Relaxed structures: CoNiSi4

Biaxial strain was applied to CoNiSi4 in the (010) plane. Positive strain is tensile. Indices refer to the conventional cell of the ordered crystal (C2/m). On the cubic axes of the simpler crystal in which Co and Ni aren't told apart, (010) is of the type {110}. The atoms and the rest of the lattice relaxed, so that the only stress is the imposed one.

CoNiSi4 (C2/m), -1.5% biaxial strain in the (010) plane, relaxed in PBE (VASP):
{"group": "C2/m", "cell": {"a": 12.43, "b": 3.846, "c": 6.497, "beta": 100.15}, "sites": [["Co", "4i", 0.1243, 0, 0.3724], ["Ni", "4i", 0.1257, 0.5, 0.8751], ["Si", "4i", 0.0633, 0, 0.685], ["Si", "4i", 0.0634, 0.5, 0.192], ["Si", "4i", 0.1857, 0, 0.0628], ["Si", "4i", 0.1874, 0.5, 0.5559]]}

CoNiSi4 (C2/m), -3% biaxial strain in the (010) plane, relaxed in PBE (VASP):
{"group": "C2/m", "cell": {"a": 12.241, "b": 3.89, "c": 6.398, "beta": 100.15}, "sites": [["Co", "4i", 0.1242, 0, 0.3721], ["Ni", "4i", 0.1258, 0.5, 0.875], ["Si", "4i", 0.064, 0.5, 0.194], ["Si", "4i", 0.0641, 0, 0.6874], ["Si", "4i", 0.1848, 0, 0.06], ["Si", "4i", 0.1868, 0.5, 0.5539]]}

CoNiSi4 (C2/m), -4.5% biaxial strain in the (010) plane, relaxed in PBE (VASP):
{"group": "C2/m", "cell": {"a": 12.052, "b": 3.937, "c": 6.299, "beta": 100.15}, "sites": [["Co", "4i", 0.1241, 0, 0.3719], ["Ni", "4i", 0.126, 0.5, 0.8749], ["Si", "4i", 0.0645, 0.5, 0.1957], ["Si", "4i", 0.065, 0, 0.6896], ["Si", "4i", 0.184, 0, 0.0573], ["Si", "4i", 0.1863, 0.5, 0.5518]]}

CoNiSi4 (C2/m), -4.5% biaxial strain in the (010) plane, other dimensions held, relaxed in PBE (VASP):
{"group": "C2/m", "cell": {"a": 12.052, "b": 3.803, "c": 6.299, "beta": 100.15}, "sites": [["Co", "4i", 0.1242, 0, 0.3723], ["Ni", "4i", 0.1258, 0.5, 0.8752], ["Si", "4i", 0.0638, 0.5, 0.1934], ["Si", "4i", 0.0641, 0, 0.6873], ["Si", "4i", 0.1851, 0, 0.0605], ["Si", "4i", 0.1869, 0.5, 0.5546]]}
